Relaxed structures: Mg2PbZn2Te5

In Mg2PbZn2Te5, every Zn atom was replaced by Be or Hg. Each began in the structure of Mg2PbZn2Te5, and the atoms and the lattice relaxed within its symmetry.

Mg2PbZn2Te5 (R3m), unstable to distortion according to a learned potential, relaxed in PBEsol (VASP):
{"group": "R3m", "cell": {"a": 4.436, "c": 58.285}, "sites": [["Mg", "3a", 0, 0, 0.4055], ["Mg", "3a", 0, 0, 0.804], ["Pb", "3a", 0, 0, 0.996], ["Te", "3a", 0, 0, 0.1541], ["Te", "3a", 0, 0, 0.3574], ["Te", "3a", 0, 0, 0.5465], ["Te", "3a", 0, 0, 0.7557], ["Te", "3a", 0, 0, 0.9392], ["Zn", "3a", 0, 0, 0.1998], ["Zn", "3a", 0, 0, 0.5919]]}

Mg2PbBe2Te5 (R3m), unstable to distortion according to a learned potential, relaxed in PBEsol (VASP):
{"group": "R3m", "cell": {"a": 4.266, "c": 57.622}, "sites": [["Be", "3a", 0, 0, 0.2016], ["Be", "3a", 0, 0, 0.5895], ["Mg", "3a", 0, 0, 0.4048], ["Mg", "3a", 0, 0, 0.8063], ["Pb", "3a", 0, 0, 0.9926], ["Te", "3a", 0, 0, 0.1591], ["Te", "3a", 0, 0, 0.3563], ["Te", "3a", 0, 0, 0.547], ["Te", "3a", 0, 0, 0.7577], ["Te", "3a", 0, 0, 0.9351]]}

Mg2PbHg2Te5 (R3m), unstable to distortion according to a learned potential, relaxed in PBEsol (VASP):
{"group": "R3m", "cell": {"a": 4.604, "c": 59.059}, "sites": [["Hg", "3a", 0, 0, 0.1974], ["Hg", "3a", 0, 0, 0.5942], ["Mg", "3a", 0, 0, 0.4061], ["Mg", "3a", 0, 0, 0.8015], ["Pb", "3a", 0, 0, 0.9994], ["Te", "3a", 0, 0, 0.149], ["Te", "3a", 0, 0, 0.3585], ["Te", "3a", 0, 0, 0.5463], ["Te", "3a", 0, 0, 0.7537], ["Te", "3a", 0, 0, 0.9439]]}
